Relaxed structures: K2NaInI4

One point defect at a time was put into K2NaInI4: K vacancy (site 1 of 2); I-on-In antisite; K interstitial. The perfect cell has 32 atoms. Its lattice was held, and the atoms relaxed.

K2NaInI4 (P2/m), relaxed in PBEsol:
{"group": "P2/m", "cell": {"a": 8.345, "b": 4.82, "c": 8.415, "beta": 109.31}, "sites": [["I", "2m", 0.2681, 0, 0.7654], ["I", "2n", 0.262, 0.5, 0.2433], ["In", "1g", 0.5, 0, 0.5], ["K", "1a", 0, 0, 0], ["K", "1f", 0, 0.5, 0.5], ["Na", "1e", 0.5, 0.5, 0]]}

K2NaInI4 (P2/m), relaxed in r2SCAN+D3(BJ)-ATM:
{"group": "P2/m", "cell": {"a": 8.387, "b": 4.844, "c": 8.483, "beta": 109.25}, "sites": [["I", "2m", 0.2667, 0, 0.7665], ["I", "2n", 0.2596, 0.5, 0.2406], ["In", "1g", 0.5, 0, 0.5], ["K", "1a", 0, 0, 0], ["K", "1f", 0, 0.5, 0.5], ["Na", "1e", 0.5, 0.5, 0]]}

A neutral K vacancy (site 1 of 2) in K2NaInI4 (P2/m), 32-atom cell, spin-polarized, relaxed in HSE06:
{"group": "C2/m", "cell": {"a": 17.04, "b": 19.704, "c": 9.896, "beta": 125.0}, "sites": [["I", "4i", 0.2219, 0.5, 0.7365], ["I", "4i", 0.2494, 0.5, 0.2313], ["I", "8j", 0.0038, 0.3847, 0.7361], ["I", "8j", 0.0126, 0.1264, 0.7614], ["I", "8j", 0.2482, 0.2526, 0.2319], ["In", "2c", 0, 0, 0.5], ["In", "2d", 0, 0.5, 0.5], ["In", "4h", 0, 0.2424, 0.5], ["K", "2b", 0, 0.5, 0], ["K", "4g", 0, 0.2516, 0], ["K", "8j", 0.242, 0.1238, 0.489], ["Na", "8j", 0.2447, 0.1248, 0.9947]]}

A neutral K vacancy (site 1 of 2) in K2NaInI4 (P2/m), 32-atom cell, spin-polarized, relaxed in PBEsol:
{"group": "C2/m", "cell": {"a": 16.689, "b": 19.278, "c": 9.695, "beta": 125.0}, "sites": [["I", "4i", 0.2253, 0.5, 0.741], ["I", "4i", 0.2499, 0, 0.7675], ["I", "8j", 0.0041, 0.383, 0.736], ["I", "8j", 0.0131, 0.125, 0.7622], ["I", "8j", 0.2499, 0.2478, 0.7664], ["In", "2c", 0, 0, 0.5], ["In", "2d", 0, 0.5, 0.5], ["In", "4h", 0, 0.2415, 0.5], ["K", "2b", 0, 0.5, 0], ["K", "4g", 0, 0.2515, 0], ["K", "8j", 0.2416, 0.124, 0.489], ["Na", "8j", 0.2472, 0.1248, 0.9982]]}

A neutral K vacancy (site 1 of 2) in K2NaInI4 (P2/m), 32-atom cell, spin-polarized, relaxed in r2SCAN:
{"group": "C2/m", "cell": {"a": 16.921, "b": 19.555, "c": 9.843, "beta": 124.94}, "sites": [["I", "4i", 0.2242, 0.5, 0.7393], ["I", "4i", 0.2491, 0.5, 0.2317], ["I", "8j", 0.0037, 0.3834, 0.7372], ["I", "8j", 0.013, 0.1251, 0.7647], ["I", "8j", 0.2487, 0.2525, 0.2325], ["In", "2c", 0, 0, 0.5], ["In", "2d", 0, 0.5, 0.5], ["In", "4h", 0, 0.24, 0.5], ["K", "2b", 0, 0.5, 0], ["K", "4g", 0, 0.2522, 0], ["K", "8j", 0.2419, 0.124, 0.489], ["Na", "8j", 0.2463, 0.1247, 0.9974]]}

A neutral K vacancy (site 1 of 2) in K2NaInI4 (P2/m), 32-atom cell, spin-polarized, relaxed in r2SCAN+D3(BJ)-ATM:
{"group": "C2/m", "cell": {"a": 16.775, "b": 19.377, "c": 9.767, "beta": 124.92}, "sites": [["I", "4i", 0.2258, 0.5, 0.7411], ["I", "4i", 0.2488, 0.5, 0.2313], ["I", "8j", 0.0038, 0.3826, 0.7373], ["I", "8j", 0.0134, 0.1236, 0.7683], ["I", "8j", 0.249, 0.2526, 0.2323], ["In", "2c", 0, 0, 0.5], ["In", "2d", 0, 0.5, 0.5], ["In", "4h", 0, 0.2385, 0.5], ["K", "2b", 0, 0.5, 0], ["K", "4g", 0, 0.2529, 0], ["K", "8j", 0.2416, 0.1241, 0.4885], ["Na", "8j", 0.247, 0.1247, 0.9986]]}

A neutral I-on-In antisite in K2NaInI4 (P2/m), 32-atom cell, relaxed in HSE06:
32
Lattice="5.6784 0 8.1052 -8.5199 9.8522 0.0017 -8.5199 -9.8522 0.0017" pbc="T T T"
Na -4.15 -2.593 0.061
K -8.587 0.054 0.06
Na -12.85 2.36 0.086
Na -4.035 2.781 0.113
I -6.756 7.429 1.611
I -11.47 4.783 1.835
I -6.989 -7.264 1.899
I -6.928 -2.394 1.897
I -11.445 0.03 1.913
I -6.87 2.478 1.92
I -11.363 -4.824 2.013
I -2.866 0 1.975
In -5.733 -5.006 4.034
K -1.764 -2.704 3.999
I 1.177 -0.98 4.048
In -5.665 0.024 3.988
K -1.286 2.515 4.035
K -9.954 -2.355 4.117
K -9.988 2.418 4.074
In -5.603 4.999 4.209
I -4.31 2.486 6.045
I -4.394 -7.246 6.156
I -4.347 -2.393 6.176
I -8.395 0.071 6.202
I -8.431 4.955 6.163
I -8.375 -4.796 6.302
I -4.286 7.293 6.327
I 0.282 0.235 6.537
K -2.888 -9.706 8.029
K -2.816 -4.86 8.106
Na -6.828 -2.283 8.064
K -2.834 4.799 8.101

A neutral I-on-In antisite in K2NaInI4 (P2/m), 32-atom cell, relaxed in PBEsol:
32
Lattice="5.5622 0 7.9405 -8.3445 9.6392 0.0009 -8.3445 -9.6392 0.0009" pbc="T T T"
Na -4.076 -2.498 0.046
Na -12.566 2.336 0.028
K -8.46 0.046 0.063
Na -3.915 2.711 0.137
I -6.611 7.212 1.557
I -11.284 4.681 1.815
I -6.823 -7.114 1.872
I -6.8 -2.356 1.865
I -11.26 0.037 1.911
I -2.812 0.02 1.938
I -6.699 2.413 1.875
I -11.12 -4.708 2.007
K -1.686 -2.64 3.893
In -5.549 -0.001 3.904
In -5.633 -4.873 3.954
K -9.729 -2.296 4.04
I 1.17 -0.929 3.988
K -9.759 2.373 3.985
K -1.228 2.452 3.987
In -5.502 4.906 4.072
I -4.26 2.425 5.887
I -4.315 -7.121 5.976
I -4.257 -2.362 6.004
I -8.236 4.846 6.033
I -8.194 0.06 6.068
I -8.191 -4.65 6.228
I -4.2 7.135 6.165
I 0.247 0.279 6.488
K -2.808 -9.507 7.875
K -2.764 -4.782 7.921
Na -6.675 -2.248 7.909
K -2.816 4.674 7.935

A neutral I-on-In antisite in K2NaInI4 (P2/m), 32-atom cell, relaxed in r2SCAN:
32
Lattice="5.6391 0 8.0676 -8.4607 9.7775 0.0016 -8.4607 -9.7775 0.0016" pbc="T T T"
Na -4.128 -2.55 0.06
K -8.564 0.064 0.073
Na -12.741 2.359 0.053
Na -4 2.736 0.128
I -6.718 7.357 1.576
I -11.391 4.753 1.823
I -6.919 -7.204 1.887
I -6.905 -2.382 1.881
I -11.408 0.029 1.931
I -6.83 2.456 1.922
I -11.273 -4.799 2.012
I -2.838 0.01 1.963
In -5.688 -4.964 4.009
K -1.727 -2.677 3.977
I 1.178 -0.946 4.034
In -5.629 0.007 3.966
K -9.908 2.404 4.049
K -1.25 2.479 4.034
K -9.87 -2.34 4.093
In -5.565 4.987 4.186
I -4.293 2.473 6.007
I -4.378 -7.229 6.091
I -4.306 -2.375 6.149
I -8.368 4.916 6.142
I -8.328 0.066 6.17
I -8.312 -4.756 6.287
I -4.244 7.254 6.288
I 0.242 0.248 6.556
K -2.849 -9.628 8.001
K -2.809 -4.843 8.049
Na -6.78 -2.282 8.032
K -2.82 4.76 8.061

A neutral I-on-In antisite in K2NaInI4 (P2/m), 32-atom cell, relaxed in r2SCAN+D3(BJ)-ATM:
32
Lattice="5.5915 0 8.0083 -8.3875 9.6883 0.0003 -8.3875 -9.6883 0.0003" pbc="T T T"
Na -12.618 2.346 0.034
Na -4.095 -2.511 0.057
K -8.511 0.072 0.089
Na -3.963 2.695 0.133
I -6.654 7.284 1.556
I -11.293 4.716 1.803
I -6.844 -7.142 1.874
I -6.861 -2.372 1.854
I -11.342 0.029 1.939
I -2.807 0.015 1.944
I -6.776 2.445 1.917
I -11.172 -4.76 1.996
K -1.695 -2.648 3.945
In -5.581 -0.005 3.936
In -5.636 -4.906 3.976
I 1.183 -0.922 4.009
K -9.818 2.385 4.017
K -1.227 2.451 4.015
K -9.78 -2.318 4.061
In -5.521 4.954 4.139
I -4.358 -7.201 6.018
I -4.262 2.447 5.959
I -4.258 -2.352 6.105
I -8.245 0.063 6.123
I -8.293 4.869 6.1
I -8.235 -4.711 6.246
I -4.204 7.209 6.234
I 0.224 0.249 6.528
K -2.811 -9.538 7.945
K -2.794 -4.824 7.972
Na -6.715 -2.271 7.976
K -2.8 4.722 7.994
